Computed properties of NaCuAs (P63/mmc)

This crystal was derived from NaAgAs (P63/mmc; itself made from SrPtAs by substitution) by replacing Ag by Cu.

Method
We optimised the atoms and lattice with plane-wave r2SCAN in VASP, keeping the symmetry. For comparison we relaxed it with PBE (VASP) and the machine-learned potential PET-MAD-S 1.6.

Computing times, on virtual CPUs of a shared server
Method | k-points | One run
r2SCAN (VASP) | 9×9×6 | not given
r2SCAN (GPAW) | 9×9×6 | 2.5 min on 4 CPUs
PBE (VASP) | 9×9×6 | not given
SCAN (GPAW) | 9×9×6 | 4.2 min on 2 CPUs
PET-MAD-S 1.6 | n/a | under 1 s on 1 CPU
One run is the wall time to compute the 6-atom cell from scratch, at fixed geometry with those k-points, plus any analysis of its bands, orbitals and charges, which differs between methods.

The cell's proportions changed by 62% as it relaxed. The density of states is a broadened average over interpolated bands, and can be 20% or more from the value at the Fermi level itself.

Structure
Hexagonal, P63/mmc (No. 194), with a = 4.010 Å, c = 8.679 Å
Na 2a (0, 0, 0)
As 2d (2/3, 1/3, 1/4)
Cu 2c (1/3, 2/3, 1/4)

Stability
At 0 K, local-orbital WC in the program SIESTA finds no imaginary vibration at the zone centre.

Properties
Property | r2SCAN | PBE | PET-MAD-S 1.6
Formation energy (eV/atom) | −0.298 | −0.216 | −0.306
Volume per atom (Å³) | 20.14 | 21.00 | 20.53
Bulk modulus (GPa) | n/a | n/a | 46
Density of states at E_F (states/eV per atom) | 0.65 | 0.68 | n/a
Highest phonon at Γ (cm⁻¹) | n/a | n/a | 270

It has no band gap in r2SCAN, and the states at the Fermi level are mainly As p and Cu d.